Relaxed structures: Bi2Sb2S3Te3

Sheets with different numbers of (001) layers were taken from layered Bi2Sb2S3Te3, stacked as in the bulk. Indices refer to the conventional cell of the ordered crystal (P2/m). Each sheet stands free in vacuum, and its atoms and in-plane lattice relaxed.

Bi2Sb2S3Te3 (P2/m), relaxed in HSE06+D3 (VASP):
{"group": "P2/m", "cell": {"a": 7.045, "b": 4.123, "c": 10.378, "beta": 98.45}, "sites": [["Bi", "2n", 0.1088, 0.5, 0.8234], ["S", "1a", 0, 0, 0], ["S", "2m", 0.256, 0, 0.6875], ["Sb", "2m", 0.3966, 0, 0.2043], ["Te", "1e", 0.5, 0.5, 0], ["Te", "2n", 0.2691, 0.5, 0.3752]]}

Bi2Sb2S3Te3 (P2/m), relaxed in rVV10 (our DFT code):
{"group": "P2/m", "cell": {"a": 7.197, "b": 4.228, "c": 10.258, "beta": 98.63}, "sites": [["Bi", "2n", 0.1077, 0.5, 0.8172], ["S", "1a", 0, 0, 0], ["S", "2m", 0.2518, 0, 0.6761], ["Sb", "2m", 0.3964, 0, 0.2109], ["Te", "1e", 0.5, 0.5, 0], ["Te", "2n", 0.2678, 0.5, 0.3882]]}

Bi2Sb2S3Te3 (P2/m), relaxed in r2SCAN+D4 (our DFT code):
{"group": "P2/m", "cell": {"a": 7.063, "b": 4.148, "c": 10.374, "beta": 97.58}, "sites": [["Bi", "2n", 0.1112, 0.5, 0.8227], ["S", "1a", 0, 0, 0], ["S", "2m", 0.2609, 0, 0.6864], ["Sb", "2m", 0.3929, 0, 0.2053], ["Te", "1e", 0.5, 0.5, 0], ["Te", "2n", 0.2613, 0.5, 0.3774]]}

A sheet of Bi2Sb2S3Te3 (P2/m), 1 layer, relaxed in HSE06+D3 (VASP):
10
Lattice="4.1178 0 0 0 7.0468 0 0 0 20.8733" pbc="T T F"
Te 2.059 1.328 6.585
S 0 4.758 7.22
Sb 0 2.485 8.338
Bi 2.059 6.006 8.613
S 0 0 10.437
Te 2.059 3.523 10.437
Bi 2.059 1.041 12.261
Sb 0 4.562 12.535
S 0 2.289 13.654
Te 2.059 5.718 14.289

A sheet of Bi2Sb2S3Te3 (P2/m), 1 layer, relaxed in rVV10 (our DFT code):
10
Lattice="4.2021 0 0 0 7.187 0 0 0 20.8733" pbc="T T F"
Te 2.101 1.337 6.508
S 0 4.867 7.134
Sb 0 2.538 8.3
Bi 2.101 6.131 8.561
S 0 0 10.437
Te 2.101 3.594 10.437
Bi 2.101 1.056 12.313
Sb 0 4.649 12.573
S 0 2.32 13.74
Te 2.101 5.85 14.366

A sheet of Bi2Sb2S3Te3 (P2/m), 1 layer, relaxed in r2SCAN+D3(BJ) (our DFT code):
10
Lattice="4.1315 0 0 0 7.0595 0 0 0 20.8733" pbc="T T F"
Te 2.066 1.333 6.564
S 0 4.779 7.199
Sb 0 2.499 8.332
Bi 2.066 6.029 8.601
S 0 0 10.437
Te 2.066 3.53 10.437
Bi 2.066 1.031 12.272
Sb 0 4.561 12.541
S 0 2.28 13.674
Te 2.066 5.727 14.309

A sheet of Bi2Sb2S3Te3 (P2/m), 1 layer, relaxed in r2SCAN+D4 (our DFT code):
10
Lattice="4.1376 0 0 0 7.0707 0 0 0 20.8733" pbc="T T F"
Te 2.069 1.336 6.566
S 0 4.788 7.201
Sb 0 2.505 8.331
Bi 2.069 6.038 8.601
S 0 0 10.437
Te 2.069 3.535 10.437
Bi 2.069 1.033 12.272
Sb 0 4.566 12.543
S 0 2.283 13.673
Te 2.069 5.735 14.307

A sheet of Bi2Sb2S3Te3 (P2/m), 2 layers, relaxed in HSE06+D3 (VASP):
20
Lattice="4.1197 0 0 0 7.0431 0 0 0 31.0152" pbc="T T F"
Te 2.06 1.357 6.508
S 0 4.778 7.135
Sb 0 2.508 8.268
Bi 2.06 6.025 8.52
S 0 0.027 10.349
Te 2.06 3.554 10.36
Bi 2.06 1.057 12.159
Sb 0 4.587 12.468
S 0 2.3 13.563
Te 2.06 5.747 14.217
Te 2.06 2.799 16.798
S 0 6.246 17.452
Sb 0 3.96 18.547
Bi 2.06 0.446 18.856
S 0 1.476 20.666
Te 2.06 4.992 20.655
Bi 2.06 2.521 22.496
Sb 0 6.038 22.747
S 0 3.768 23.88
Te 2.06 0.146 24.508

A sheet of Bi2Sb2S3Te3 (P2/m), 2 layers, relaxed in rVV10 (our DFT code):
20
Lattice="4.2175 0 0 0 7.1825 0 0 0 31.0152" pbc="T T F"
Te 2.109 1.392 6.508
S 0 4.903 7.122
Sb 0 2.578 8.316
Bi 2.109 6.169 8.517
S 0 0.05 10.409
Te 2.109 3.652 10.434
Bi 2.109 1.088 12.248
Sb 0 4.693 12.595
S 0 2.334 13.711
Te 2.109 5.897 14.38
Te 2.109 2.819 16.635
S 0 6.381 17.304
Sb 0 4.022 18.42
Bi 2.109 0.445 18.767
S 0 1.483 20.606
Te 2.109 5.063 20.581
Bi 2.109 2.547 22.498
Sb 0 6.137 22.699
S 0 3.812 23.894
Te 2.109 0.14 24.507

A sheet of Bi2Sb2S3Te3 (P2/m), 2 layers, relaxed in r2SCAN+D3(BJ) (our DFT code):
20
Lattice="4.1379 0 0 0 7.0521 0 0 0 31.0152" pbc="T T F"
Te 2.069 1.38 6.534
S 0 4.812 7.159
Sb 0 2.535 8.312
Bi 2.069 6.061 8.544
S 0 0.046 10.387
Te 2.069 3.58 10.406
Bi 2.069 1.061 12.199
Sb 0 4.599 12.524
S 0 2.302 13.621
Te 2.069 5.774 14.284
Te 2.069 2.783 16.731
S 0 6.255 17.394
Sb 0 3.958 18.491
Bi 2.069 0.444 18.816
S 0 1.459 20.628
Te 2.069 4.977 20.609
Bi 2.069 2.496 22.472
Sb 0 6.022 22.704
S 0 3.745 23.856
Te 2.069 0.125 24.481

A sheet of Bi2Sb2S3Te3 (P2/m), 2 layers, relaxed in r2SCAN+D4 (our DFT code):
20
Lattice="4.1428 0 0 0 7.0663 0 0 0 31.0152" pbc="T T F"
Te 2.071 1.374 6.501
S 0 4.813 7.125
Sb 0 2.534 8.276
Bi 2.071 6.064 8.508
S 0 0.04 10.351
Te 2.071 3.579 10.372
Bi 2.071 1.056 12.166
Sb 0 4.596 12.493
S 0 2.299 13.589
Te 2.071 5.777 14.251
Te 2.071 2.797 16.764
S 0 6.275 17.426
Sb 0 3.978 18.522
Bi 2.071 0.452 18.849
Te 2.071 4.995 20.643
S 0 1.468 20.664
Bi 2.071 2.511 22.507
Sb 0 6.04 22.739
S 0 3.761 23.89
Te 2.071 0.134 24.514

A sheet of Bi2Sb2S3Te3 (P2/m), 3 layers, relaxed in HSE06+D3 (VASP):
30
Lattice="4.1235 0 0 0 7.0434 0 0 0 41.1571" pbc="T T F"
Te 2.062 1.362 6.52
S 0 4.783 7.143
Sb 0 2.513 8.279
Bi 2.062 6.031 8.522
S 0 0.036 10.346
Te 2.062 3.558 10.366
Bi 2.062 1.06 12.158
Sb 0 4.589 12.471
S 0 2.3 13.562
Te 2.062 5.747 14.217
Te 2.062 2.827 16.732
S 0 6.268 17.376
Sb 0 3.983 18.486
Bi 2.062 0.468 18.767
S 0 1.503 20.579
Te 2.062 5.025 20.579
Bi 2.062 2.538 22.39
Sb 0 6.066 22.671
S 0 3.781 23.781
Te 2.062 0.179 24.425
Te 2.062 4.302 26.94
S 0 0.706 27.595
Sb 0 5.46 28.686
Bi 2.062 1.946 28.999
S 0 2.97 30.811
Te 2.062 6.491 30.792
Bi 2.062 4.019 32.635
Sb 0 0.493 32.878
S 0 5.267 34.014
Te 2.062 1.644 34.637

A sheet of Bi2Sb2S3Te3 (P2/m), 3 layers, relaxed in rVV10 (our DFT code):
30
Lattice="4.2215 0 0 0 7.1883 0 0 0 41.1571" pbc="T T F"
Te 2.111 1.375 6.518
S 0 4.888 7.131
Sb 0 2.561 8.322
Bi 2.111 6.153 8.525
S 0 0.03 10.417
Te 2.111 3.636 10.44
Bi 2.111 1.071 12.252
Sb 0 4.678 12.594
S 0 2.32 13.715
Te 2.111 5.887 14.378
Te 2.111 2.864 16.635
S 0 6.419 17.29
Sb 0 4.062 18.435
Bi 2.111 0.482 18.724
S 0 1.534 20.579
Te 2.111 5.128 20.579
Bi 2.111 2.586 22.433
Sb 0 6.194 22.722
S 0 3.837 23.867
Te 2.111 0.203 24.523
Te 2.111 4.369 26.779
S 0 0.748 27.442
Sb 0 5.578 28.563
Bi 2.111 1.997 28.905
S 0 3.038 30.74
Te 2.111 6.62 30.717
Bi 2.111 4.103 32.632
Sb 0 0.506 32.835
S 0 5.368 34.026
Te 2.111 1.693 34.639

A sheet of Bi2Sb2S3Te3 (P2/m), 3 layers, relaxed in r2SCAN+D3(BJ) (our DFT code):
30
Lattice="4.1397 0 0 0 7.0541 0 0 0 41.1571" pbc="T T F"
Te 2.07 1.371 6.536
S 0 4.801 7.155
Sb 0 2.524 8.317
Bi 2.07 6.05 8.532
S 0 0.044 10.373
Te 2.07 3.575 10.405
Bi 2.07 1.051 12.185
Sb 0 4.589 12.524
S 0 2.289 13.614
Te 2.07 5.769 14.279
Te 2.07 2.824 16.705
S 0 6.29 17.356
Sb 0 3.993 18.474
Bi 2.07 0.477 18.76
S 0 1.505 20.579
Te 2.07 5.032 20.579
Bi 2.07 2.534 22.397
Sb 0 6.072 22.683
S 0 3.775 23.801
Te 2.07 0.187 24.452
Te 2.07 4.296 26.878
S 0 0.722 27.543
Sb 0 5.475 28.633
Bi 2.07 1.959 28.972
S 0 2.966 30.784
Te 2.07 6.49 30.752
Bi 2.07 4.015 32.625
Sb 0 0.487 32.84
S 0 5.264 34.002
Te 2.07 1.64 34.621

A sheet of Bi2Sb2S3Te3 (P2/m), 3 layers, relaxed in r2SCAN+D4 (our DFT code):
30
Lattice="4.1466 0 0 0 7.0687 0 0 0 41.1571" pbc="T T F"
Te 2.073 1.381 6.477
S 0 4.819 7.099
Sb 0 2.539 8.251
Bi 2.073 6.069 8.478
S 0 0.046 10.32
Te 2.073 3.587 10.344
Bi 2.073 1.062 12.132
Sb 0 4.602 12.462
S 0 2.303 13.556
Te 2.073 5.786 14.216
Te 2.073 2.832 16.704
S 0 6.303 17.355
Sb 0 4.006 18.471
Bi 2.073 0.478 18.759
S 0 1.508 20.579
Te 2.073 5.043 20.579
Bi 2.073 2.539 22.399
Sb 0 6.08 22.686
S 0 3.782 23.802
Te 2.073 0.185 24.453
Te 2.073 4.299 26.941
S 0 0.714 27.601
Sb 0 5.483 28.695
Bi 2.073 1.955 29.025
S 0 2.971 30.837
Te 2.073 6.499 30.813
Bi 2.073 4.017 32.679
Sb 0 0.478 32.906
S 0 5.266 34.058
Te 2.073 1.636 34.68
